Relaxed structures: LiAc4HgGe2

A uniaxial stress strained LiAc4HgGe2 along [0001]. Positive strain is tensile. Indices refer to the conventional cell of the ordered crystal (R-3m). On the cubic axes of the simpler crystal in which Li and Hg aren't told apart, [0001] is of the type <111>. The atoms and the rest of the lattice relaxed, so that the only stress is the imposed one.

LiAc4HgGe2 (R-3m), +1% uniaxial strain along [0001], relaxed in r2SCAN:
{"group": "R-3m", "cell": {"a": 5.572, "c": 27.815}, "sites": [["Ac", "6c", 0, 0, 0.1217], ["Ac", "6c", 0, 0, 0.3718], ["Ge", "6c", 0, 0, 0.2433], ["Hg", "3a", 0, 0, 0], ["Li", "3b", 0, 0, 0.5]]}

LiAc4HgGe2 (R-3m), +1% uniaxial strain along [0001], relaxed in PBEsol:
{"group": "R-3m", "cell": {"a": 5.482, "c": 27.306}, "sites": [["Ac", "6c", 0, 0, 0.1226], ["Ac", "6c", 0, 0, 0.3729], ["Ge", "6c", 0, 0, 0.2449], ["Hg", "3a", 0, 0, 0], ["Li", "3b", 0, 0, 0.5]]}

LiAc4HgGe2 (R-3m), +2% uniaxial strain along [0001], relaxed in r2SCAN:
{"group": "R-3m", "cell": {"a": 5.556, "c": 28.09}, "sites": [["Ac", "6c", 0, 0, 0.1217], ["Ac", "6c", 0, 0, 0.3721], ["Ge", "6c", 0, 0, 0.2431], ["Hg", "3a", 0, 0, 0], ["Li", "3b", 0, 0, 0.5]]}

LiAc4HgGe2 (R-3m), +2% uniaxial strain along [0001], relaxed in PBEsol:
{"group": "R-3m", "cell": {"a": 5.465, "c": 27.577}, "sites": [["Ac", "6c", 0, 0, 0.1226], ["Ac", "6c", 0, 0, 0.3732], ["Ge", "6c", 0, 0, 0.2447], ["Hg", "3a", 0, 0, 0], ["Li", "3b", 0, 0, 0.5]]}

LiAc4HgGe2 (R-3m), +3% uniaxial strain along [0001], relaxed in r2SCAN:
{"group": "R-3m", "cell": {"a": 5.538, "c": 28.366}, "sites": [["Ac", "6c", 0, 0, 0.1217], ["Ac", "6c", 0, 0, 0.3726], ["Ge", "6c", 0, 0, 0.2429], ["Hg", "3a", 0, 0, 0], ["Li", "3b", 0, 0, 0.5]]}

LiAc4HgGe2 (R-3m), +3% uniaxial strain along [0001], relaxed in PBEsol:
{"group": "R-3m", "cell": {"a": 5.448, "c": 27.847}, "sites": [["Ac", "6c", 0, 0, 0.1226], ["Ac", "6c", 0, 0, 0.3735], ["Ge", "6c", 0, 0, 0.2445], ["Hg", "3a", 0, 0, 0], ["Li", "3b", 0, 0, 0.5]]}

LiAc4HgGe2 (R-3m), +3% uniaxial strain along [0001], other dimensions held, relaxed in r2SCAN:
{"group": "R-3m", "cell": {"a": 5.587, "c": 28.366}, "sites": [["Ac", "6c", 0, 0, 0.1211], ["Ac", "6c", 0, 0, 0.3716], ["Ge", "6c", 0, 0, 0.2423], ["Hg", "3a", 0, 0, 0], ["Li", "3b", 0, 0, 0.5]]}

LiAc4HgGe2 (R-3m), +3% uniaxial strain along [0001], other dimensions held, relaxed in PBEsol:
{"group": "R-3m", "cell": {"a": 5.499, "c": 27.847}, "sites": [["Ac", "6c", 0, 0, 0.1221], ["Ac", "6c", 0, 0, 0.3728], ["Ge", "6c", 0, 0, 0.2441], ["Hg", "3a", 0, 0, 0], ["Li", "3b", 0, 0, 0.5]]}
